Relaxed structures: BiFeO3

In BiFeO3 at 2 GPa, every Fe atom was replaced by Al or Sc. Each began in the structure of BiFeO3, and the atoms and the lattice relaxed at 2 GPa within its symmetry.

BiFeO3 (P4mm), at 2 GPa, spin-polarized, relaxed in r2SCAN+rVV10 (VASP):
{"group": "P4mm", "cell": {"a": 3.696, "c": 4.626}, "sites": [["Bi", "1b", 0.5, 0.5, 0.0354], ["Fe", "1a", 0, 0, 0.472], ["O", "1a", 0, 0, 0.8687], ["O", "2c", 0, 0.5, 0.3329]]}

BiAlO3 (P4mm), at 2 GPa, relaxed in rev-vdW-DF2 (VASP):
{"group": "P4mm", "cell": {"a": 3.648, "c": 4.353}, "sites": [["Al", "1b", 0.5, 0.5, 0.4559], ["Bi", "1a", 0, 0, 0.0128], ["O", "1b", 0.5, 0.5, 0.8674], ["O", "2c", 0, 0.5, 0.3529]]}

BiAlO3 (P4mm), at 2 GPa, relaxed in r2SCAN+rVV10 (VASP):
{"group": "P4mm", "cell": {"a": 3.641, "c": 4.212}, "sites": [["Al", "1b", 0.5, 0.5, 0.4491], ["Bi", "1a", 0, 0, 0.0085], ["O", "1b", 0.5, 0.5, 0.8735], ["O", "2c", 0, 0.5, 0.3555]]}

BiAlO3 (P4mm), at 2 GPa, relaxed in LDA (CP2K) (doubtful: it relaxed to a cell whose proportions differ from the given one's by over 8%):
{"group": "P4mm", "cell": {"a": 3.709, "c": 3.866}, "sites": [["Al", "1b", 0.5, 0.5, 0.4208], ["Bi", "1a", 0, 0, 0.9876], ["O", "1b", 0.5, 0.5, 0.894], ["O", "2c", 0, 0.5, 0.3698]]}

BiScO3 (P4mm), at 2 GPa, relaxed in rev-vdW-DF2 (VASP):
{"group": "P4mm", "cell": {"a": 3.829, "c": 4.83}, "sites": [["Bi", "1b", 0.5, 0.5, 0.0471], ["O", "1a", 0, 0, 0.8757], ["O", "2c", 0, 0.5, 0.3223], ["Sc", "1a", 0, 0, 0.4745]]}

BiScO3 (P4mm), at 2 GPa, relaxed in r2SCAN+rVV10 (VASP):
{"group": "P4mm", "cell": {"a": 3.812, "c": 4.793}, "sites": [["Bi", "1b", 0.5, 0.5, 0.0477], ["O", "1a", 0, 0, 0.8785], ["O", "2c", 0, 0.5, 0.3205], ["Sc", "1a", 0, 0, 0.4748]]}

BiScO3 (P4mm), at 2 GPa, relaxed in LDA (CP2K):
{"group": "P4mm", "cell": {"a": 3.815, "c": 4.638}, "sites": [["Bi", "1b", 0.5, 0.5, 0.0406], ["O", "1a", 0, 0, 0.8822], ["O", "2c", 0, 0.5, 0.3253], ["Sc", "1a", 0, 0, 0.4687]]}
